Relaxed structures: Li8S3O

Biaxial strain was applied to Li8S3O in the (001) plane. Positive strain is tensile. The atoms and the rest of the lattice relaxed, so that the only stress is the imposed one.

Li8S3O (Pm-3m), +0.75% biaxial strain in the (001) plane, relaxed in PBE:
{"group": "P4/mmm", "cell": {"a": 5.5, "c": 5.445}, "sites": [["Li", "8r", 0.2658, 0.2658, 0.2655], ["O", "1d", 0.5, 0.5, 0.5], ["S", "1b", 0, 0, 0.5], ["S", "2f", 0, 0.5, 0]]}

Li8S3O (Pm-3m), +1.5% biaxial strain in the (001) plane, relaxed in PBE:
{"group": "P4/mmm", "cell": {"a": 5.541, "c": 5.431}, "sites": [["Li", "8r", 0.2656, 0.2656, 0.2652], ["O", "1d", 0.5, 0.5, 0.5], ["S", "1b", 0, 0, 0.5], ["S", "2f", 0, 0.5, 0]]}

Li8S3O (Pm-3m), +2.25% biaxial strain in the (001) plane, relaxed in PBE:
{"group": "P4/mmm", "cell": {"a": 5.582, "c": 5.418}, "sites": [["Li", "8r", 0.2655, 0.2655, 0.2648], ["O", "1d", 0.5, 0.5, 0.5], ["S", "1b", 0, 0, 0.5], ["S", "2f", 0, 0.5, 0]]}

Li8S3O (Pm-3m), +2.25% biaxial strain in the (001) plane, other dimensions held, relaxed in PBE:
{"group": "P4/mmm", "cell": {"a": 5.582, "c": 5.459}, "sites": [["Li", "8r", 0.2654, 0.2654, 0.2648], ["O", "1d", 0.5, 0.5, 0.5], ["S", "1b", 0, 0, 0.5], ["S", "2f", 0, 0.5, 0]]}
